Relaxed structures: GeO2

One point defect at a time was put into GeO2: O vacancy; Ge vacancy. The perfect cell has 30 atoms. Its lattice was held, and the atoms relaxed.

GeO2 (I41/amd), relaxed in PBE (GPAW):
{"group": "I4_1/amd", "origin": 2, "cell": {"a": 3.768, "c": 9.199}, "sites": [["Ge", "4b", 0, 0.25, 0.375], ["O", "8e", 0, 0.25, 0.1692]]}

A neutral O vacancy in GeO2 (I41/amd), 30-atom cell, relaxed in PBE (GPAW):
29
Lattice="-5.6519 -1.884 -4.5993 1.884 -5.6519 4.5993 -1.884 5.6519 4.5993" pbc="T T T"
Ge -5.57 -0.008 -2.32
O -3.888 -3.793 -1.88
O -5.557 -0.043 -0.362
O -1.857 0.105 -0.428
Ge -3.939 -3.769 -0.017
Ge -3.702 0.041 0.05
O -3.63 -1.927 0.345
O -3.631 -5.624 0.36
O -3.768 1.884 0.543
O 0 0 1.839
O -3.775 -3.773 1.863
O 0.008 -3.763 1.863
O -3.708 -0.078 1.911
O -3.827 3.846 1.911
Ge -3.754 -1.91 2.262
Ge -0.082 -1.876 2.28
Ge -3.768 1.884 2.494
O -1.866 -5.581 2.734
O -1.902 -1.955 2.734
O -1.763 1.909 2.719
O -3.795 -1.989 4.171
O -0.095 -1.841 4.237
Ge -1.95 -1.925 4.65
Ge -1.713 1.885 4.582
O -2.022 0.043 4.944
O -2.021 3.74 4.959
Ge -1.897 0.026 6.861
O 0 0 7.247
Ge 0 0 9.145

A neutral Ge vacancy in GeO2 (I41/amd), 30-atom cell, spin-polarized, relaxed in PBE (GPAW):
{"group": "I-4", "cell": {"a": 8.425, "c": 9.199}, "sites": [["Ge", "2c", 0, 0.5, 0.25], ["Ge", "8g", 0.0976, 0.2971, 0.5028], ["Ge", "8g", 0.1028, 0.8028, 0.7573], ["O", "4e", 0, 0, 0.248], ["O", "4f", 0, 0.5, 0.0428], ["O", "8g", 0.0901, 0.296, 0.2931], ["O", "8g", 0.0981, 0.2919, 0.7133], ["O", "8g", 0.1035, 0.7945, 0.5451], ["O", "8g", 0.1052, 0.7937, 0.9595]]}
